Monoclinic LaGaSe2 from first principles

The starting structure is a calculated one from the Alexandria database (agm002066592).

Method
Our DFT code relaxed the cell in PBEsol, with our DFT code's soft PAW datasets, plane waves to 420 eV, Gaussian smearing of 0.1 eV. That geometry also served for the hybrid HSE06 (our DFT code). A copy was also relaxed with the machine-learned potential MACE-MPA-0 and r2SCAN (VASP).

Computing times, on virtual CPUs of a shared AMD EPYC server
Method | k-points | One run
PBEsol (our DFT code) | 10×10×8 | 58 s on 2 CPUs
r2SCAN (VASP) | 10×10×8 | not given
mBEEF (VASP) | 10×10×8 | not given
HISS (our DFT code) | 6×5×4 | 3.2 min on 1 CPU
HSE06 (our DFT code) | 10×10×8 | 12 min on 8 CPUs
HSE06 (VASP) | 6×5×4 | not given
RPA@r2SCAN (VASP) | n/a | not given
MACE-MPA-0 | n/a | under 1 s on 1 CPU
One run is the wall time to compute the 4-atom cell from scratch, at fixed geometry with those k-points, plus any analysis of its bands, orbitals and charges, which differs between methods. The RPA's time for a cell covers about twenty starts of its program, on the primitive cell and several k-meshes, which count as one run.

Properties
Property | PBEsol | HSE06 | MACE-MPA-0 | r2SCAN
Band gap (eV) | 0.31 | 0.80 | n/a | 0.78
Formation energy (eV/atom) | −1.421 | n/a | −1.394 | −1.606
Volume per atom (Å³) | 23.87 | n/a | 25.30 | 24.96
Bulk modulus (GPa) | n/a | n/a | 54 | n/a
Harmonic-mean electron mass (m_e) | 0.455 | 0.398 | n/a | 0.493
Harmonic-mean hole mass (m_e) | 0.32 | 0.32 | n/a | 0.38

In PBEsol the gap is indirect.

Stability
At 0 K, MACE-MPA-0 finds no imaginary vibration in a supercell of 32 atoms. The RPA's numerical error is about 5 meV per atom in a crystal with a clear gap and 15 in one without, or at times three times that, so it doesn't resolve smaller differences. In RPA@r2SCAN (VASP), at the PBEsol geometry and so with some strain energy, this crystal's formation energy from the elements is −1.538 eV/atom.

Structure
The crystal is monoclinic (Pm). Its primitive cell in JSON:
{"lattice_angstrom": [[4.1341, 0.0, -0.0084], [0.0, 4.2344, 0.0], [-1.9905, 0.0, 5.4581]], "species": ["Ga", "Se", "Se", "La"], "fractional": [[0.3098, 0.5, 0.4154], [0.7171, 0.0, 0.4234], [0.4383, 0.5, 0.8651], [0.9995, 0.0, 0.9996]]}